Relaxed structures: ScAl2B5N8

In ScAl2B5N8, every N atom was replaced by P or As. Each began in the structure of ScAl2B5N8, and the atoms and the lattice relaxed within its symmetry.

ScAl2B5P8 (Cm), relaxed in PBEsol (VASP):
{"group": "Cm", "cell": {"a": 11.687, "b": 6.895, "c": 6.244, "beta": 111.91}, "sites": [["Al", "2a", 0.0059, 0, 0.0225], ["Al", "2a", 0.4975, 0, 0.0189], ["B", "2a", 0.2492, 0.5, 0.5025], ["B", "4b", 0.2375, 0.2713, 0.9856], ["B", "4b", 0.4971, 0.2619, 0.4865], ["P", "2a", 0.0659, 0.5, 0.4071], ["P", "2a", 0.0808, 0, 0.4206], ["P", "2a", 0.29, 0, 0.9336], ["P", "2a", 0.2967, 0.5, 0.8486], ["P", "4b", 0.0553, 0.2518, 0.8333], ["P", "4b", 0.3061, 0.2913, 0.3356], ["Sc", "2a", 0.3223, 0, 0.5642]]}

ScAl2B5As8 (Cm), relaxed in PBEsol (VASP):
{"group": "Cm", "cell": {"a": 12.239, "b": 7.251, "c": 6.534, "beta": 111.73}, "sites": [["Al", "2a", 0.0061, 0, 0.0227], ["Al", "2a", 0.4955, 0, 0.0153], ["As", "2a", 0.0655, 0.5, 0.403], ["As", "2a", 0.0842, 0, 0.4194], ["As", "2a", 0.2885, 0, 0.9285], ["As", "2a", 0.2983, 0.5, 0.8509], ["As", "4b", 0.054, 0.2513, 0.8349], ["As", "4b", 0.3051, 0.2852, 0.3382], ["B", "2a", 0.25, 0.5, 0.5014], ["B", "4b", 0.2373, 0.2713, 0.9864], ["B", "4b", 0.4974, 0.2621, 0.4855], ["Sc", "2a", 0.3244, 0, 0.5689]]}
